Relaxed structures: LaRh2Cu4

One point defect at a time was put into LaRh2Cu4: Rh-on-Cu antisite; La-on-Rh antisite; La vacancy. The perfect cell has 28 atoms. Its lattice was held, and the atoms relaxed.

LaRh2Cu4 (I4/mmm), relaxed in r2SCAN+SOC:
{"group": "I4/mmm", "cell": {"a": 6.39, "c": 5.195}, "sites": [["Cu", "8h", 0.1916, 0.1916, 0.5], ["La", "2a", 0, 0, 0], ["Rh", "4d", 0, 0.5, 0.25]]}

A neutral Rh-on-Cu antisite in LaRh2Cu4 (I4/mmm), 28-atom cell, relaxed in r2SCAN:
{"group": "Imm2", "cell": {"a": 9.033, "b": 10.396, "c": 9.033}, "sites": [["Cu", "2a", 0, 0, 0.3037], ["Cu", "2b", 0, 0.5, 0.3086], ["Cu", "2b", 0, 0.5, 0.6931], ["Cu", "4c", 0.1911, 0.5, 0.5005], ["Cu", "4c", 0.192, 0, 0.4983], ["Cu", "4d", 0, 0.2456, 0.1904], ["Cu", "4d", 0, 0.2522, 0.8083], ["Cu", "8e", 0.1914, 0.2507, 0.9996], ["La", "2a", 0, 0, 0.9948], ["La", "2b", 0, 0.5, 0.0026], ["La", "4d", 0, 0.2483, 0.5004], ["Rh", "2a", 0, 0, 0.7035], ["Rh", "8e", 0.2454, 0.3735, 0.25], ["Rh", "8e", 0.2498, 0.3748, 0.7498]]}

A neutral Rh-on-Cu antisite in LaRh2Cu4 (I4/mmm), 28-atom cell, relaxed in PBEsol:
{"group": "Imm2", "cell": {"a": 8.977, "b": 10.295, "c": 8.977}, "sites": [["Cu", "2a", 0, 0, 0.3039], ["Cu", "2b", 0, 0.5, 0.3077], ["Cu", "2b", 0, 0.5, 0.6935], ["Cu", "4c", 0.1918, 0.5, 0.5004], ["Cu", "4c", 0.1928, 0, 0.4984], ["Cu", "4d", 0, 0.2463, 0.1911], ["Cu", "4d", 0, 0.2517, 0.8075], ["Cu", "8e", 0.1921, 0.2507, 0.9997], ["La", "2a", 0, 0, 0.9961], ["La", "2b", 0, 0.5, 0.0021], ["La", "4d", 0, 0.2486, 0.5003], ["Rh", "2a", 0, 0, 0.7028], ["Rh", "8e", 0.246, 0.3737, 0.2502], ["Rh", "8e", 0.2497, 0.3748, 0.7497]]}

A neutral La-on-Rh antisite in LaRh2Cu4 (I4/mmm), 28-atom cell, relaxed in r2SCAN:
{"group": "I-42m", "cell": {"a": 9.033, "c": 10.396}, "sites": [["Cu", "16j", 0.054, 0.246, 0.6247], ["Cu", "16j", 0.0676, 0.2625, 0.1393], ["La", "2a", 0, 0, 0], ["La", "8i", 0.2499, 0.2499, 0.8787], ["Rh", "2b", 0, 0, 0.5], ["Rh", "4c", 0, 0.5, 0], ["Rh", "4d", 0, 0.5, 0.25], ["Rh", "4e", 0, 0, 0.2471]]}

A neutral La-on-Rh antisite in LaRh2Cu4 (I4/mmm), 28-atom cell, relaxed in PBEsol:
{"group": "I-42m", "cell": {"a": 8.977, "c": 10.295}, "sites": [["Cu", "16j", 0.0537, 0.2464, 0.6245], ["Cu", "16j", 0.0664, 0.2616, 0.1379], ["La", "2a", 0, 0, 0], ["La", "8i", 0.2499, 0.2499, 0.8778], ["Rh", "2b", 0, 0, 0.5], ["Rh", "4c", 0, 0.5, 0], ["Rh", "4d", 0, 0.5, 0.25], ["Rh", "4e", 0, 0, 0.2474]]}

A neutral La vacancy in LaRh2Cu4 (I4/mmm), 28-atom cell, relaxed in r2SCAN:
{"group": "I4/mmm", "cell": {"a": 9.033, "c": 10.396}, "sites": [["Cu", "8i", 0, 0.2639, 0], ["Cu", "8j", 0, 0.3244, 0.5], ["Cu", "16n", 0, 0.19, 0.2396], ["La", "2b", 0, 0, 0.5], ["La", "4d", 0, 0.5, 0.25], ["Rh", "16m", 0.2451, 0.2451, 0.3748]]}

A neutral La vacancy in LaRh2Cu4 (I4/mmm), 28-atom cell, relaxed in PBEsol:
{"group": "I4/mmm", "cell": {"a": 8.977, "c": 10.295}, "sites": [["Cu", "8i", 0, 0.2628, 0], ["Cu", "8j", 0, 0.324, 0.5], ["Cu", "16n", 0, 0.1909, 0.2408], ["La", "2b", 0, 0, 0.5], ["La", "4d", 0, 0.5, 0.25], ["Rh", "16m", 0.2452, 0.2452, 0.3747]]}

A neutral La vacancy in LaRh2Cu4 (I4/mmm), 28-atom cell, relaxed in r2SCAN+SOC:
{"group": "I4/mmm", "cell": {"a": 9.036, "c": 10.389}, "sites": [["Cu", "8i", 0, 0.2641, 0], ["Cu", "8j", 0, 0.3243, 0.5], ["Cu", "16n", 0, 0.1899, 0.2396], ["La", "2b", 0, 0, 0.5], ["La", "4d", 0, 0.5, 0.25], ["Rh", "16m", 0.2451, 0.2451, 0.3747]]}
